Relaxed structures: Cu2Si

One point defect at a time was put into Cu2Si: Si vacancy (site 1 of 2); Si vacancy (site 2 of 2); Cu vacancy (12-fold site). The perfect cell has 27 atoms. Its lattice was held, and the atoms relaxed.

Cu2Si (P-62m), relaxed in PBEsol:
{"group": "P-62m", "cell": {"a": 6.882, "c": 2.619}, "sites": [["Cu", "3f", 0, 0.6314, 0], ["Cu", "3g", 0, 0.2988, 0.5], ["Si", "1a", 0, 0, 0], ["Si", "2d", "1/3", "2/3", 0.5]]}

Cu2Si (P-62m), relaxed in r2SCAN+D4:
{"group": "P-62m", "cell": {"a": 6.872, "c": 2.611}, "sites": [["Cu", "3f", 0, 0.3696, 0], ["Cu", "3g", 0, 0.7018, 0.5], ["Si", "1a", 0, 0, 0], ["Si", "2d", "1/3", "2/3", 0.5]]}

A neutral Si vacancy (site 1 of 2) in Cu2Si (P-62m), 27-atom cell, relaxed in r2SCAN:
{"group": "P-62m", "cell": {"a": 6.901, "c": 7.876}, "sites": [["Cu", "3f", 0, 0.6168, 0], ["Cu", "3g", 0, 0.303, 0.5], ["Cu", "6i", 0, 0.2903, 0.1656], ["Cu", "6i", 0, 0.6355, 0.3305], ["Si", "2d", "1/3", "2/3", 0.5], ["Si", "2e", 0, 0, 0.3335], ["Si", "4h", "1/3", "2/3", 0.1662]]}

A neutral Si vacancy (site 1 of 2) in Cu2Si (P-62m), 27-atom cell, relaxed in PBEsol:
{"group": "P-62m", "cell": {"a": 6.882, "c": 7.856}, "sites": [["Cu", "3f", 0, 0.6208, 0], ["Cu", "3g", 0, 0.3024, 0.5], ["Cu", "6i", 0, 0.2912, 0.1646], ["Cu", "6i", 0, 0.6361, 0.3309], ["Si", "2d", "1/3", "2/3", 0.5], ["Si", "2e", 0, 0, 0.3313], ["Si", "4h", "1/3", "2/3", 0.1662]]}

A neutral Si vacancy (site 1 of 2) in Cu2Si (P-62m), 27-atom cell, relaxed in r2SCAN+D4:
{"group": "P-62m", "cell": {"a": 6.872, "c": 7.834}, "sites": [["Cu", "3f", 0, 0.6184, 0], ["Cu", "3g", 0, 0.3028, 0.5], ["Cu", "6i", 0, 0.2901, 0.165], ["Cu", "6i", 0, 0.6354, 0.3306], ["Si", "2d", "1/3", "2/3", 0.5], ["Si", "2e", 0, 0, 0.333], ["Si", "4h", "1/3", "2/3", 0.1661]]}

A neutral Si vacancy (site 2 of 2) in Cu2Si (P-62m), 27-atom cell, relaxed in r2SCAN:
{"group": "P-6", "cell": {"a": 6.901, "c": 7.876}, "sites": [["Cu", "3j", 0.3436, 0.0447, 0], ["Cu", "3k", 0.3781, 0.3678, 0.5], ["Cu", "6l", 0.0249, 0.6509, 0.1697], ["Cu", "6l", 0.3084, 0.0157, 0.3303], ["Si", "1b", 0, 0, 0.5], ["Si", "1c", "1/3", "2/3", 0], ["Si", "2g", 0, 0, 0.157], ["Si", "2h", "1/3", "2/3", 0.3431], ["Si", "2i", "2/3", "1/3", 0.2501]]}

A neutral Si vacancy (site 2 of 2) in Cu2Si (P-62m), 27-atom cell, relaxed in PBEsol:
{"group": "P-6", "cell": {"a": 6.882, "c": 7.856}, "sites": [["Cu", "3j", 0.3464, 0.0461, 0], ["Cu", "3k", 0.3795, 0.3663, 0.5], ["Cu", "6l", 0.0248, 0.6522, 0.1694], ["Cu", "6l", 0.3085, 0.0144, 0.3306], ["Si", "1b", 0, 0, 0.5], ["Si", "1c", "1/3", "2/3", 0], ["Si", "2g", 0, 0, 0.157], ["Si", "2h", "1/3", "2/3", 0.343], ["Si", "2i", "2/3", "1/3", 0.2501]]}

A neutral Si vacancy (site 2 of 2) in Cu2Si (P-62m), 27-atom cell, relaxed in r2SCAN+D4:
{"group": "P6_3/m", "cell": {"a": 6.872, "c": 7.834}, "sites": [["Cu", "6h", 0.0341, 0.321, 0.75], ["Cu", "12i", 0.0403, 0.3585, 0.0804], ["Si", "2b", 0, 0, 0], ["Si", "2c", "1/3", "2/3", 0.25], ["Si", "4f", "1/3", "2/3", 0.5932]]}

A neutral Cu vacancy (12-fold site) in Cu2Si (P-62m), 27-atom cell, relaxed in r2SCAN:
{"group": "Amm2", "cell": {"a": 7.876, "b": 11.952, "c": 6.901}, "sites": [["Cu", "2b", 0.5, 0, 0.377], ["Cu", "4c", 0.1645, 0, 0.3657], ["Cu", "4c", 0.3292, 0, 0.7037], ["Cu", "4d", 0, 0.1508, 0.1435], ["Cu", "4e", 0.5, 0.1855, 0.8166], ["Cu", "8f", 0.1655, 0.1857, 0.8147], ["Cu", "8f", 0.3335, 0.1481, 0.1504], ["Si", "2b", 0.5, 0, 0.0015], ["Si", "4c", 0.1602, 0, 0.9905], ["Si", "4d", 0, 0.1597, 0.5043], ["Si", "8f", 0.3275, 0.1656, 0.5029]]}

A neutral Cu vacancy (12-fold site) in Cu2Si (P-62m), 27-atom cell, relaxed in PBEsol:
{"group": "Amm2", "cell": {"a": 7.856, "b": 11.92, "c": 6.882}, "sites": [["Cu", "2b", 0.5, 0, 0.6259], ["Cu", "4c", 0.1649, 0, 0.6363], ["Cu", "4c", 0.3277, 0, 0.2983], ["Cu", "4d", 0, 0.1518, 0.8539], ["Cu", "4e", 0.5, 0.1842, 0.184], ["Cu", "8f", 0.1656, 0.1852, 0.1835], ["Cu", "8f", 0.3333, 0.1484, 0.8501], ["Si", "2b", 0.5, 0, 0], ["Si", "4c", 0.1592, 0, 0.0101], ["Si", "4d", 0, 0.1578, 0.492], ["Si", "8f", 0.3287, 0.1658, 0.4979]]}

A neutral Cu vacancy (12-fold site) in Cu2Si (P-62m), 27-atom cell, relaxed in r2SCAN+D4:
{"group": "Amm2", "cell": {"a": 7.834, "b": 11.903, "c": 6.872}, "sites": [["Cu", "2b", 0.5, 0, 0.376], ["Cu", "4c", 0.1646, 0, 0.3657], ["Cu", "4c", 0.3286, 0, 0.7031], ["Cu", "4d", 0, 0.151, 0.1446], ["Cu", "4e", 0.5, 0.1852, 0.8162], ["Cu", "8f", 0.1655, 0.1855, 0.8151], ["Cu", "8f", 0.3334, 0.1482, 0.1501], ["Si", "2b", 0.5, 0, 0.0008], ["Si", "4c", 0.1598, 0, 0.9903], ["Si", "4d", 0, 0.1593, 0.5055], ["Si", "8f", 0.3279, 0.1657, 0.5025]]}
